Relaxed structures: HfSiO4

In HfSiO4, every Hf atom was replaced by C, Ti, Zr or Sn. Each began in the structure of HfSiO4, and the atoms and the lattice relaxed within its symmetry.

CSiO4 (Cmmm), unstable to distortion according to a learned potential, relaxed in PBE (VASP):
{"group": "Cmmm", "cell": {"a": 6.238, "b": 6.636, "c": 2.394}, "sites": [["C", "2c", 0, 0.5, 0.5], ["O", "4g", 0.163, 0.5, 0], ["O", "4j", 0, 0.175, 0.5], ["Si", "2a", 0, 0, 0]]}

TiSiO4 (Cmmm), held on the lattice of HfSiO4, relaxed in PBE (VASP):
{"group": "Cmmm", "cell": {"a": 6.371, "b": 6.563, "c": 2.971}, "sites": [["O", "4g", 0.2064, 0.5, 0], ["O", "4j", 0, 0.1805, 0.5], ["Si", "2a", 0, 0, 0], ["Ti", "2c", 0, 0.5, 0.5]]}
